Crystal record: Pt2CuAl2 (P3m1)

This crystal was modelled from Ni2CuAl2 (P3m1; itself made from Al3Ni2 by substitution) by replacing Ni by Pt.

Method
VASP relaxed the cell in PBEsol, with PBE PAW potentials (Al, Cu, Pt), a 500 eV cutoff, Gaussian smearing of 0.1 eV. A copy was also relaxed with the machine-learned potential MACE-MPA-0.

Computing times, on virtual CPUs of a shared server
Method | k-points | One run
PBEsol (VASP) | 10×10×7 | not given
r2SCAN (GPAW) | 10×10×7 | 2.4 min on 6 CPUs
MACE-MPA-0 | n/a | under 1 s on 1 CPU
One run is the wall time to compute the 5-atom cell from scratch, at fixed geometry with those k-points, plus any analysis of its bands, orbitals and charges, which differs between methods.

The density of states is a broadened average over interpolated bands, and can be 20% or more from the value at the Fermi level itself.

Structure
The crystal is trigonal (P3m1). Its primitive cell in extended XYZ format, in Å:
5
Lattice="4.1644 0 0 -2.0822 3.6065 0 0 0 5.1629" pbc="T T T"
Al 0 0 4.977
Al 2.082 1.202 1.936
Pt 0 2.404 0.833
Pt 2.082 1.202 4.414
Cu 0 2.404 3.329

Properties
Formation energy (eV/atom): PBEsol gives −0.662, MACE-MPA-0 gives −0.695
Volume per atom (Å³): PBEsol gives 15.51, MACE-MPA-0 gives 16.06
Bulk modulus (GPa): MACE-MPA-0 gives 146
Density of states at E_F (states/eV per atom): PBEsol gives 0.46

It has no band gap in PBEsol.

Stability
At 0 K, MACE-MPA-0 finds no imaginary vibration in a supercell of 40 atoms.